Crystal record: Ta2As3P (Cm)

The starting structure is that of TaAs2 (C2/m), with 1/4 of the As replaced by P in one ordered arrangement.

How was it computed?
The DFT code relaxed the cell in PBEsol, with the DFT code's soft PAW datasets, plane waves to 420 eV, Gaussian smearing of 0.1 eV. A copy was also relaxed with the machine-learned potential PET-MAD-S 1.6.

Computing times, on virtual CPUs of a shared Intel Xeon (Granite Rapids) server
Method | k-points | One run
PBEsol | 13×13×6 | 4.2 min on 2 CPUs
r2SCAN | 13×13×6 | 5 min on 1 CPU
PET-MAD-S 1.6 | n/a | under 1 s on 1 CPU
One run is the wall time to compute the 6-atom cell from scratch, at fixed geometry with those k-points, plus any analysis of its bands, orbitals and charges, which differs between methods.

The formation energy's elemental references include orthorhombic P.

What does the calculation predict?
Method | Formation energy (eV/atom) | Volume per atom (Å³) | Bulk modulus (GPa)
PBEsol | −0.573 | 17.16 | n/a
PET-MAD-S 1.6 | −0.574 | 17.53 | 127

It has no band gap in PBEsol.

What is known of its stability?
At 0 K, PET-MAD-S 1.6 finds no imaginary vibration in a supercell of 48 atoms.

Where are the atoms?
{"space_group": "Cm (No. 8)", "abc_angstrom": [9.199, 3.332, 7.698], "angles": [90, 119.2, 90], "sites": [["P", "2a", 0.406, 0, 0.1031], ["As", "2a", 0.14, 0, 0.5278], ["As", "2a", 0.8589, 0, 0.4736], ["As", "2a", 0.5957, 0, 0.8926], ["Ta", "2a", 0.8441, 0, 0.8096], ["Ta", "2a", 0.1554, 0, 0.1934]]}